Relaxed structures: MgCd2Zn3O6

One point defect at a time was put into MgCd2Zn3O6: Mg-on-Zn antisite (site 2 of 3); Mg interstitial; Zn interstitial. The perfect cell has 36 atoms. Its lattice was held, and the atoms relaxed.

MgCd2Zn3O6 (P3m1), relaxed in PBE (Quantum ESPRESSO):
{"group": "P3m1", "cell": {"a": 3.379, "c": 16.705}, "sites": [["Cd", "1a", 0, 0, 0.1634], ["Cd", "1b", "1/3", "2/3", 0.6625], ["Mg", "1a", 0, 0, 0.4945], ["O", "1a", 0, 0, 0.0293], ["O", "1a", 0, 0, 0.3758], ["O", "1a", 0, 0, 0.7201], ["O", "1b", "1/3", "2/3", 0.2207], ["O", "1b", "1/3", "2/3", 0.5286], ["O", "1b", "1/3", "2/3", 0.874], ["Zn", "1a", 0, 0, 0.8383], ["Zn", "1b", "1/3", "2/3", 0.3388], ["Zn", "1b", "1/3", "2/3", 0.9933]]}

A neutral Mg-on-Zn antisite (site 2 of 3) in MgCd2Zn3O6 (P3m1), 36-atom cell, relaxed in PBE (Quantum ESPRESSO):
{"group": "P31m", "cell": {"a": 5.852, "c": 16.705}, "sites": [["Cd", "1a", 0, 0, 0.6626], ["Cd", "2b", "1/3", "2/3", 0.6625], ["Cd", "3c", 0, 0.3342, 0.1631], ["Mg", "1a", 0, 0, 0.9933], ["Mg", "3c", 0, 0.3332, 0.4945], ["O", "1a", 0, 0, 0.2203], ["O", "1a", 0, 0, 0.5286], ["O", "1a", 0, 0, 0.8748], ["O", "2b", "1/3", "2/3", 0.2207], ["O", "2b", "1/3", "2/3", 0.5285], ["O", "2b", "1/3", "2/3", 0.8742], ["O", "3c", 0, 0.3313, 0.0291], ["O", "3c", 0, 0.3332, 0.3757], ["O", "3c", 0, 0.3334, 0.7201], ["Zn", "1a", 0, 0, 0.3385], ["Zn", "2b", "1/3", "2/3", 0.3388], ["Zn", "2b", "1/3", "2/3", 0.9938], ["Zn", "3c", 0, 0.3321, 0.8383]]}

A neutral Mg interstitial in MgCd2Zn3O6 (P3m1), 36-atom cell, relaxed in PBE (Quantum ESPRESSO):
{"group": "P31m", "cell": {"a": 5.852, "c": 16.705}, "sites": [["Cd", "3c", 0, 0.3347, 0.66], ["Cd", "3c", 0, 0.6366, 0.1535], ["Mg", "1a", 0, 0, 0.2833], ["Mg", "3c", 0, 0.6745, 0.4957], ["O", "3c", 0, 0.3042, 0.2273], ["O", "3c", 0, 0.3333, 0.8673], ["O", "3c", 0, 0.3398, 0.5227], ["O", "3c", 0, 0.6665, 0.0214], ["O", "3c", 0, 0.6678, 0.7151], ["O", "3c", 0, 0.709, 0.3743], ["Zn", "3c", 0, 0.3325, 0.9864], ["Zn", "3c", 0, 0.3964, 0.342], ["Zn", "3c", 0, 0.6667, 0.8338]]}

A neutral Zn interstitial in MgCd2Zn3O6 (P3m1), 36-atom cell, relaxed in PBE (Quantum ESPRESSO):
{"group": "P3", "cell": {"a": 5.852, "c": 16.705}, "sites": [["Cd", "3d", 0, 0.334, 0.6619], ["Cd", "3d", 0.3854, 0.3592, 0.1497], ["Mg", "3d", 0.3307, 0.3297, 0.4988], ["O", "3d", 0.0001, 0.6672, 0.716], ["O", "3d", 0.0009, 0.3362, 0.5267], ["O", "3d", 0.0045, 0.6698, 0.0176], ["O", "3d", 0.0348, 0.3325, 0.2262], ["O", "3d", 0.3224, 0.3177, 0.3792], ["O", "3d", 0.3337, 0.0007, 0.866], ["Zn", "1a", 0, 0, 0.2577], ["Zn", "3d", 0.0005, 0.6669, 0.8343], ["Zn", "3d", 0.0053, 0.3635, 0.3465], ["Zn", "3d", 0.3343, 0.0027, 0.985]]}
